Relaxed structures: FeCo3

Hydrostatic pressure was applied to FeCo3. The atoms and the lattice relaxed at each pressure.

FeCo3 (Pmmn), at 2.5 GPa, spin-polarized, relaxed in PBEsol (VASP):
{"group": "Pmmn", "origin": 2, "cell": {"a": 3.934, "b": 4.865, "c": 8.477}, "sites": [["Co", "2a", 0.25, 0.25, 0.4173], ["Co", "2b", 0.25, 0.75, 0.9166], ["Co", "4e", 0.25, 0.0002, 0.6645], ["Co", "4e", 0.25, 0.5002, 0.1708], ["Fe", "2a", 0.25, 0.25, 0.918], ["Fe", "2b", 0.25, 0.75, 0.4174]]}

FeCo3 (Pmmn), at 5 GPa, spin-polarized, relaxed in PBEsol (VASP):
{"group": "Pmmn", "origin": 2, "cell": {"a": 3.918, "b": 4.848, "c": 8.448}, "sites": [["Co", "2a", 0.25, 0.25, 0.4174], ["Co", "2b", 0.25, 0.75, 0.9167], ["Co", "4e", 0.25, 0.0004, 0.6645], ["Co", "4e", 0.25, 0.5003, 0.1708], ["Fe", "2a", 0.25, 0.25, 0.9179], ["Fe", "2b", 0.25, 0.75, 0.4173]]}

FeCo3 (Pmmn), at 7.5 GPa, spin-polarized, relaxed in PBEsol (VASP):
{"group": "Pmmn", "origin": 2, "cell": {"a": 3.902, "b": 4.831, "c": 8.418}, "sites": [["Co", "2a", 0.25, 0.25, 0.4174], ["Co", "2b", 0.25, 0.75, 0.9167], ["Co", "4e", 0.25, 0.0005, 0.6644], ["Co", "4e", 0.25, 0.5004, 0.1707], ["Fe", "2a", 0.25, 0.25, 0.9179], ["Fe", "2b", 0.25, 0.75, 0.4171]]}
